Relaxed structures: Al2TaNbO8

The amount of P in Al2TaNbO8 was varied, by putting it in place of one O atom (site 6 of 8) in cells of 36, 24 and 12 atoms. In each cell the atoms and the lattice relaxed.

P substituting for O (site 6 of 8) in Al2TaNbO8 (Cm), 4.17% P, spin-polarized, relaxed in r2SCAN (VASP):
36
Lattice="-3.7408 -6.567 -0.0851 1.853 -4.7471 -5.8273 5.7038 -1.8639 5.8358" pbc="T T T"
O 1.928 -5.94 -5.169
Ta -1.859 -10.357 -4.748
O 0.032 -10.672 -4.206
Al 1.887 -6.7 -3.456
O 3.752 -6.604 -3.007
O 0.014 -6.452 -3.023
O 1.881 -4.802 -2.763
Al 0.011 -4.657 -2.328
Al 3.752 -4.684 -2.317
O -1.898 -7.391 -1.764
O -0.004 -9.491 -1.736
O 3.621 -9.54 -1.669
O 0.012 -2.953 -1.665
O 1.867 -7.386 -1.65
Nb -0.016 -7.753 -1.264
Nb 3.745 -7.791 -1.213
O -0.001 -5.442 -0.667
O 3.797 -5.415 -0.664
O 0.022 -7.694 0.609
O 3.649 -7.512 0.669
P 4.612 -10.036 0.908
Ta 0.026 -5.422 1.209
Ta 3.796 -5.394 1.213
O 3.774 -3.628 1.645
O 1.905 -5.729 1.667
O 5.699 -5.713 1.687
O -0.018 -3.669 1.703
Al 0.035 -8.516 2.276
Al 3.792 -8.365 2.359
O 1.921 -8.42 2.683
O 0.038 -6.66 3.005
O 3.785 -6.59 3.072
Al 1.872 -6.519 3.452
O 3.771 -2.754 4.163
Nb 5.664 -3.074 4.59
O 1.822 -7.478 5.024

P substituting for O (site 6 of 8) in Al2TaNbO8 (Cm), 4.17% P, spin-polarized, relaxed in PBEsol (VASP):
36
Lattice="-3.7389 -6.5336 -0.0809 1.8624 -4.7251 -5.8405 5.7023 -1.8589 5.8423" pbc="T T T"
O 1.95 -5.887 -5.176
Ta -1.846 -10.292 -4.752
O 0.039 -10.612 -4.204
Al 1.895 -6.67 -3.465
O 3.757 -6.579 -3.011
O 0.02 -6.436 -3.034
O 1.883 -4.77 -2.768
Al 3.757 -4.661 -2.317
Al 0.014 -4.63 -2.334
O -1.893 -7.368 -1.768
O 3.633 -9.5 -1.662
O 0.005 -9.443 -1.724
O 1.878 -7.358 -1.65
O 0.005 -2.933 -1.655
Nb -0.007 -7.701 -1.264
Nb 3.758 -7.747 -1.208
O 0 -5.433 -0.675
O 3.811 -5.415 -0.665
O 0.022 -7.646 0.613
O 3.624 -7.486 0.674
P 4.676 -9.974 0.839
Ta 0.026 -5.415 1.207
Ta 3.8 -5.385 1.217
O 3.766 -3.616 1.637
O 1.904 -5.697 1.672
O 5.707 -5.668 1.687
O -0.031 -3.655 1.691
Al 0.031 -8.477 2.283
Al 3.795 -8.358 2.352
O 1.922 -8.393 2.694
O 0.038 -6.627 3.01
O 3.793 -6.563 3.067
Al 1.878 -6.491 3.456
O 3.769 -2.741 4.172
Nb 5.663 -3.047 4.603
O 1.822 -7.443 5.035

P substituting for O (site 6 of 8) in Al2TaNbO8 (Cm), 6.25% P, spin-polarized, relaxed in r2SCAN (VASP):
24
Lattice="1.9567 1.8541 -5.8151 3.7302 -6.6567 -0.1241 -3.788 -6.6907 -0.0342" pbc="T T T"
O 2.028 -5.757 -5.215
O 1.907 0.637 -5.167
P 1.204 -8.324 -4.9
Ta 1.871 -10.536 -4.809
Ta 1.922 -3.602 -4.631
O 3.776 -4.082 -4.181
O 0.026 -3.958 -4.168
O 1.958 -1.849 -4.125
Al -1.867 -6.819 -3.497
Al 1.918 -6.587 -3.489
O 3.785 -6.684 -3.178
O -0.002 -6.574 -3.014
O -1.852 -4.916 -2.795
O 1.914 -4.82 -2.769
Al 0.049 -11.4 -2.424
Al 0.001 -4.721 -2.346
O 1.905 -7.465 -1.764
O 0.144 -9.634 -1.744
O -1.84 -7.592 -1.699
O -0.011 -2.981 -1.708
Nb 0.042 -7.875 -1.278
Nb 0.055 -1.247 -1.254
O 0.093 -12.383 -0.88
O -0.025 -5.443 -0.682

P substituting for O (site 6 of 8) in Al2TaNbO8 (Cm), 6.25% P, spin-polarized, relaxed in PBEsol (VASP):
24
Lattice="1.9575 1.8429 -5.8298 3.7243 -6.5991 -0.1213 -3.7999 -6.6428 -0.0355" pbc="T T T"
O 2.055 -5.716 -5.217
O 1.889 0.665 -5.17
P 1.103 -8.231 -4.997
Ta 1.857 -10.43 -4.814
Ta 1.919 -3.588 -4.641
O 3.776 -4.032 -4.178
O 0.016 -3.891 -4.173
O 1.973 -1.829 -4.152
Al -1.874 -6.764 -3.503
Al 1.91 -6.568 -3.505
O 3.78 -6.637 -3.173
O -0.008 -6.537 -3.023
O -1.856 -4.87 -2.802
O 1.903 -4.78 -2.784
Al 0.031 -11.313 -2.43
Al -0.002 -4.683 -2.349
O 1.898 -7.423 -1.77
O 0.134 -9.561 -1.734
O -1.85 -7.537 -1.699
O -0.003 -2.957 -1.688
Nb 0.029 -7.801 -1.269
Nb 0.056 -1.219 -1.241
O 0.08 -12.288 -0.877
O -0.035 -5.439 -0.688

P substituting for O (site 6 of 8) in Al2TaNbO8 (Cm), 12.5% P, spin-polarized, relaxed in r2SCAN (VASP):
12
Lattice="-3.748 0 0 1.874 -1.9151 5.7652 0 7.1351 0.1484" pbc="T T T"
O 0 5.967 0.721
Ta 0 1.008 1.13
P 0 3.246 1.578
O -1.874 0.701 1.689
Al 0 5.342 2.588
O -1.874 5.319 2.978
O 0 -0.02 3.106
Al -1.874 0.203 3.507
O -1.874 2.053 4.205
O 0 4.327 4.3
Nb -1.874 3.826 4.599
O -1.874 -0.652 5.081

P substituting for O (site 6 of 8) in Al2TaNbO8 (Cm), 12.5% P, spin-polarized, relaxed in PBEsol (VASP):
12
Lattice="-3.726 0 0 1.863 -1.8803 5.7967 0 7.0797 0.174" pbc="T T T"
O 0 5.938 0.774
Ta 0 0.991 1.13
P 0 3.237 1.543
O -1.863 0.727 1.714
Al 0 5.299 2.628
O -1.863 5.228 2.988
O 0 -0.002 3.133
Al -1.863 0.267 3.57
O -1.863 2.08 4.251
O 0 4.315 4.35
Nb -1.863 3.859 4.673
O -1.863 -0.743 5.071
